Computed properties of Ca8SeSTe6 (Pmm2)

Ca8SeSTe6 was derived from Mg4STe3 (Pmn21) by replacing 50% of the S by Se in an ordered pattern, then replacing Mg by Ca.

How was it computed?
We optimised the atoms and lattice with plane-wave r2SCAN in our DFT code, keeping the symmetry. We then ran the hybrid HSE06 (VASP) on the result. For comparison we relaxed it with PBEsol (our DFT code).

Computing times, on virtual CPUs of a shared AMD EPYC server
Method | k-points | One run
r2SCAN (our DFT code) | 3×4×4 | 2 min on 2 CPUs
PBEsol (our DFT code) | 3×4×4 | 2.4 min on 1 CPU
r2SCAN+D3(BJ) (VASP) | 3×4×4 | not given
TASK (VASP) | 3×4×4 | not given
HSE06 (VASP) | 2×2×2 | not given
DD-RSH-CAM (VASP) | 2×2×2 | not given
One run is the wall time to compute the 16-atom cell from scratch, at fixed geometry with those k-points, plus any analysis of its bands, orbitals and charges, which differs between methods. One run of DD-RSH-CAM (VASP) leaves out the run for its permittivity.

The cell's proportions changed by 38% as it relaxed. Spin-orbit coupling is left out of the properties listed below, though the crystal holds Te. The formation energy's elemental references include the S8 molecule.

What does the calculation predict?
Property | Method and value
Band gap (eV) | r2SCAN gives 2.46, HSE06 gives 2.96, PBEsol gives 1.92
Formation energy (eV/atom) | r2SCAN gives −1.877, PBEsol gives −1.602
Volume per atom (Å³) | r2SCAN gives 37.27, PBEsol gives 36.02
Bulk modulus (GPa) | PBEsol gives 33

In r2SCAN the gap is indirect; the valence edge is mainly Te p; the conduction edge is mainly Ca d. The hybrid DD-RSH-CAM in the program VASP disagrees on the band gap, giving 3.80 eV.

What is known of its stability?
At 0 K, r2SCAN finds a vibration that is very soft or unstable.

Where are the atoms?
data_Ca8SeSTe6
_symmetry_space_group_name_H-M 'Pmm2'
_symmetry_Int_Tables_number 25
_cell_length_a 6.216
_cell_length_b 10.489
_cell_length_c 9.145
_cell_angle_alpha 90
_cell_angle_beta 90
_cell_angle_gamma 90
loop_
_atom_site_label
_atom_site_fract_x
_atom_site_fract_y
_atom_site_fract_z
Ca1 0 0 0.8574
Ca2 0.5 0.5 0.1322
Ca3 0.5 0 0.1754
Ca4 0 0.5 0.8256
Ca5 0 0.2408 0.3261
Ca6 0.5 0.2678 0.6787
Se1 0 0 0.1736
S1 0.5 0.5 0.827
Te1 0.5 0 0.8397
Te2 0 0.5 0.1566
Te3 0 0.2461 0.6671
Te4 0.5 0.2579 0.3343